Orthorhombic Cr6FePt5 from first principles

Cr6FePt5 was derived from Mn6FeCo5 (Immm) by replacing Mn by Cr, then replacing Co by Pt.

Method
PBEsol: plane-wave DFT (VASP), gave the structure
PET-OMat-S: machine-learned potential, relaxed for itself

Computing times, on virtual CPUs of a shared Intel Xeon server
Method | k-points | One run
PBEsol (VASP) | 8×8×8 | not given
r2SCAN (VASP) | 8×8×8 | not given
SCAN+rVV10 (VASP) | 8×8×8 | not given
PET-OMat-S | n/a | under 1 s on 1 CPU
PBEsol+DMFT (w2dynamics) | 10×10×10 | 16 min on 16 CPUs
One run is the wall time to compute the 12-atom cell from scratch, at fixed geometry with those k-points, plus any analysis of its bands, orbitals and charges, which differs between methods. DMFT's k-points and times are for primitive cells, which can have fewer atoms, and one run covers its bands and all the iterations of its loop.

The cell's proportions changed by 45% as it relaxed. Under PBEsol, the cell relaxed in another spin state than its last run found. The relaxed state has a net moment of 1.2 μB per cell, against 3.7, and lies 0.272 eV per cell higher. The last PBEsol run on this cell left a force of 0.66 eV/Å and a stress of 8.0 GPa, so it isn't at rest in the electronic state that this run found. That state may be a false one, with values that are far off. The spins were started parallel, and another order may lie lower.

Properties
Property | Method and value
Formation energy (eV/atom) | PET-OMat-S gives −0.125
Volume per atom (Å³) | PET-OMat-S gives 13.11
Bulk modulus (GPa) | PET-OMat-S gives 208

Dynamical mean-field theory (PBEsol+DMFT in w2dynamics; U = 4.5 eV and J = 0.7 eV on Cr d; U = 6.6 eV and J = 0.82 eV on Fe d) describes the paramagnet at 600 K. Such results depend on U and J. The paramagnet is a metal whose quasiparticles are damped, so its mass enhancement is rough. It has a mass enhancement of 2.0 and unscreened d moments of up to 1.1 μB.

Stability
At 0 K, PET-OMat-S finds no imaginary vibration in a supercell of 48 atoms.

Structure
Orthorhombic, Immm (No. 71), with a = 3.677 Å, b = 7.527 Å, c = 11.031 Å
Cr 4g (0, 0.243, 0), 8l (0, 0.255, 0.3371)
Fe 2b (1/2, 0, 0)
Pt 2c (0, 0, 1/2), 4i (0, 0, 0.1607), 4j (0, 1/2, 0.1684)